Computed properties of Mg3Zn2STe4 (Cm)

Mg3Zn2STe4 was modelled from Cd3Zn2STe4 (Cm; itself made from CdTe by substitution) by replacing Cd by Mg.

Our DFT code relaxed the cell in r2SCAN, with our DFT code's soft PAW datasets, plane waves to 500 eV, Gaussian smearing of 0.02 eV. That geometry also served for G0W0@r2SCAN (VASP). A copy was also relaxed with PBEsol (our DFT code).

Computing times, on virtual CPUs of a shared AMD EPYC server
Method | k-points | One run
r2SCAN (our DFT code) | 6×6×6 | 3.5 min on 1 CPU
PBEsol (our DFT code) | 6×6×6 | 2.3 min on 1 CPU
B1WC (VASP) | 3×3×3 | not given
HSE06 (our DFT code) | 4×4×4 | 57 s on 4 CPUs
G0W0@r2SCAN (VASP) | 2×2×2 | not given
evGW0@r2SCAN (VASP) | 2×2×2 | not given
One run is the wall time to compute the 10-atom cell from scratch, at fixed geometry with those k-points, plus any analysis of its bands, orbitals and charges, which differs between methods. Semilocal runs correct the energies, forces and stresses of HSE06 (our DFT code) for a coarse k-mesh, and a single run's time leaves them out.

The G0W0@r2SCAN gap is rough, as its basis and k-mesh aren't fully converged. Spin-orbit coupling is left out of the properties listed below, though the crystal holds Te. The formation energy's elemental references include the S8 molecule.

The crystal is monoclinic (Cm). Its primitive cell in fractional coordinates:
a, b, c = 4.356, 7.549, 9.746 Å; α, β, γ = 75.04°, 102.91°, 106.77°
S 0.802 0.1582 0.4459
Zn 0.997 0.9963 0.9977
Zn 0.8009 0.3786 0.2233
Mg 0.6158 0.8366 0.395
Mg 0.2016 0.5905 0.8128
Mg 0.385 0.2008 0.5693
Te 0.4042 0.963 0.8454
Te 0.9931 0.7434 0.2428
Te 0.598 0.5528 0.6431
Te 0.2022 0.3297 0.0747

Property | Method and value
Band gap (eV) | r2SCAN gives 2.30, G0W0@r2SCAN gives 3.10, PBEsol gives 1.67
Formation energy (eV/atom) | r2SCAN gives −0.944, PBEsol gives −0.740
Volume per atom (Å³) | r2SCAN gives 29.26, PBEsol gives 28.77
Bulk modulus (GPa) | PBEsol gives 45

In r2SCAN the gap is direct; the valence edge is mainly Te p; the conduction edge is mainly Mg s, Zn s and Te s. The self-consistent evGW0@r2SCAN in the program VASP gives a band gap of 3.25 eV. Local-orbital optB88-vdW in the program CP2K has no result, as it failed a test of convergence.

At 0 K, r2SCAN finds no imaginary vibration at the zone centre.